Relaxed structures: HfTi2TaN4

One point defect at a time was put into HfTi2TaN4: Hf vacancy; Ti-on-Ta antisite. The perfect cell has 32 atoms. Its lattice was held, and the atoms relaxed.

HfTi2TaN4 (Pmm2), relaxed in r2SCAN (VASP):
{"group": "Pmm2", "cell": {"a": 3.006, "b": 5.31, "c": 5.178}, "sites": [["Hf", "1d", 0.5, 0.5, 0.6638], ["N", "2g", 0, 0.2453, 0.4966], ["N", "2h", 0.5, 0.2474, 0.004], ["Ta", "1a", 0, 0, 0.8338], ["Ti", "1b", 0, 0.5, 0.1673], ["Ti", "1c", 0.5, 0, 0.3339]]}

HfTi2TaN4 (Pmm2), relaxed in PBEsol (VASP):
{"group": "Pmm2", "cell": {"a": 2.989, "b": 5.265, "c": 5.147}, "sites": [["Hf", "1d", 0.5, 0.5, 0.6639], ["N", "2g", 0, 0.2444, 0.4949], ["N", "2h", 0.5, 0.2475, 0.0056], ["Ta", "1a", 0, 0, 0.8341], ["Ti", "1b", 0, 0.5, 0.1675], ["Ti", "1c", 0.5, 0, 0.3335]]}

A neutral Hf vacancy in HfTi2TaN4 (Pmm2), 32-atom cell, relaxed in r2SCAN (VASP):
{"group": "Fmm2", "cell": {"a": 10.619, "b": 12.023, "c": 10.356}, "sites": [["Hf", "4a", 0, 0, 0.9574], ["Hf", "8c", 0, 0.2442, 0.4548], ["N", "8d", 0.1249, 0, 0.1287], ["N", "8d", 0.1285, 0, 0.6335], ["N", "16e", 0.1255, 0.2492, 0.6247], ["N", "16e", 0.1263, 0.1257, 0.8742], ["N", "16e", 0.13, 0.1289, 0.3694], ["Ta", "16e", 0.2457, 0.1225, 0.5398], ["Ti", "8b", 0.25, 0.25, 0.2895], ["Ti", "8c", 0, 0.1181, 0.7075], ["Ti", "8c", 0, 0.1265, 0.2166], ["Ti", "8d", 0.2437, 0, 0.296]]}

A neutral Hf vacancy in HfTi2TaN4 (Pmm2), 32-atom cell, relaxed in PBEsol (VASP):
{"group": "Fmm2", "cell": {"a": 10.53, "b": 11.957, "c": 10.293}, "sites": [["Hf", "4a", 0, 0, 0.9576], ["Hf", "8c", 0, 0.2444, 0.4551], ["N", "8d", 0.1252, 0, 0.129], ["N", "8d", 0.128, 0, 0.633], ["N", "16e", 0.1257, 0.2495, 0.6257], ["N", "16e", 0.1269, 0.1256, 0.8732], ["N", "16e", 0.13, 0.1281, 0.3695], ["Ta", "16e", 0.2458, 0.1228, 0.5402], ["Ti", "8b", 0.25, 0.25, 0.2895], ["Ti", "8c", 0, 0.1188, 0.7071], ["Ti", "8c", 0, 0.1258, 0.2164], ["Ti", "8d", 0.2441, 0, 0.2952]]}

A neutral Ti-on-Ta antisite in HfTi2TaN4 (Pmm2), 32-atom cell, relaxed in r2SCAN (VASP):
{"group": "Fmm2", "cell": {"a": 10.619, "b": 12.023, "c": 10.356}, "sites": [["Hf", "16e", 0.248, 0.1244, 0.8322], ["N", "8d", 0.1225, 0, 0.7474], ["N", "8d", 0.1226, 0, 0.248], ["N", "16e", 0.1226, 0.2499, 0.7487], ["N", "16e", 0.1232, 0.1254, 0.0022], ["N", "16e", 0.1239, 0.1248, 0.5018], ["Ta", "4a", 0, 0, 0.4165], ["Ta", "8c", 0, 0.2494, 0.9178], ["Ti", "4a", 0, 0, 0.9164], ["Ti", "8b", 0.25, 0.25, 0.0841], ["Ti", "8c", 0, 0.1237, 0.6671], ["Ti", "8c", 0, 0.1259, 0.1666], ["Ti", "8d", 0.2473, 0, 0.0826]]}

A neutral Ti-on-Ta antisite in HfTi2TaN4 (Pmm2), 32-atom cell, relaxed in PBEsol (VASP):
{"group": "Fmm2", "cell": {"a": 10.53, "b": 11.957, "c": 10.293}, "sites": [["Hf", "16e", 0.2481, 0.1244, 0.8322], ["N", "8d", 0.1218, 0, 0.747], ["N", "8d", 0.1222, 0, 0.2474], ["N", "16e", 0.1221, 0.2499, 0.7478], ["N", "16e", 0.1231, 0.125, 0.0027], ["N", "16e", 0.1239, 0.1249, 0.5026], ["Ta", "4a", 0, 0, 0.4168], ["Ta", "8c", 0, 0.2492, 0.9178], ["Ti", "4a", 0, 0, 0.9168], ["Ti", "8b", 0.25, 0.25, 0.0841], ["Ti", "8c", 0, 0.1238, 0.6671], ["Ti", "8c", 0, 0.1255, 0.1663], ["Ti", "8d", 0.2475, 0, 0.0828]]}
